Relaxed structures: V3CrO8

In V3CrO8, one V atom in 6 (site 2 of 2) was replaced by Sc or Ta. All runs used one cell of 24 atoms, in which the atoms and the lattice relaxed.

Sc substituting for V (site 2 of 2) in V3CrO8 (Cmmm), 1 in 6, spin-polarized, relaxed in PBEsol:
{"group": "Immm", "cell": {"a": 6.368, "b": 6.459, "c": 11.421}, "sites": [["Cr", "4j", 0, 0.5, 0.2521], ["O", "4g", 0, 0.1833, 0], ["O", "4h", 0, 0.1962, 0.5], ["O", "8l", 0, 0.2015, 0.2439], ["O", "8m", 0.1969, 0.5, 0.3806], ["O", "8m", 0.2121, 0.5, 0.1381], ["Sc", "2d", 0, 0.5, 0], ["V", "2b", 0, 0.5, 0.5], ["V", "4i", 0, 0, 0.1298], ["V", "4i", 0, 0, 0.3745]]}

Ta substituting for V (site 2 of 2) in V3CrO8 (Cmmm), 1 in 6, spin-polarized, relaxed in PBEsol:
{"group": "Immm", "cell": {"a": 6.415, "b": 6.428, "c": 11.457}, "sites": [["Cr", "4j", 0, 0.5, 0.2561], ["O", "4g", 0, 0.1918, 0], ["O", "4h", 0, 0.1934, 0.5], ["O", "8l", 0, 0.2023, 0.251], ["O", "8m", 0.201, 0.5, 0.3797], ["O", "8m", 0.2023, 0.5, 0.1289], ["Ta", "2d", 0, 0.5, 0], ["V", "2b", 0, 0.5, 0.5], ["V", "4i", 0, 0, 0.1325], ["V", "4i", 0, 0, 0.3706]]}
